Relaxed structures: GeTe

Biaxial strain was applied to GeTe in the (0001) plane. Positive strain is tensile. The atoms and the rest of the lattice relaxed, so that the only stress is the imposed one.

GeTe (R3m), -0.8% biaxial strain in the (0001) plane, relaxed in PBEsol (VASP):
{"group": "R3m", "cell": {"a": 4.129, "c": 10.545}, "sites": [["Ge", "3a", 0, 0, 0.0013], ["Te", "3a", 0, 0, 0.4777]]}

GeTe (R3m), -1.6% biaxial strain in the (0001) plane, relaxed in PBEsol (VASP):
{"group": "R3m", "cell": {"a": 4.096, "c": 10.626}, "sites": [["Ge", "3a", 0, 0, 0.0014], ["Te", "3a", 0, 0, 0.4776]]}

GeTe (R3m), -2.4% biaxial strain in the (0001) plane, relaxed in PBEsol (VASP):
{"group": "R3m", "cell": {"a": 4.063, "c": 10.71}, "sites": [["Ge", "3a", 0, 0, 0.9985], ["Te", "3a", 0, 0, 0.5225]]}

GeTe (R3m), -2.4% biaxial strain in the (0001) plane, other dimensions held, relaxed in PBEsol (VASP):
{"group": "R3m", "cell": {"a": 4.063, "c": 10.468}, "sites": [["Ge", "3a", 0, 0, 0.0003], ["Te", "3a", 0, 0, 0.5207]]}
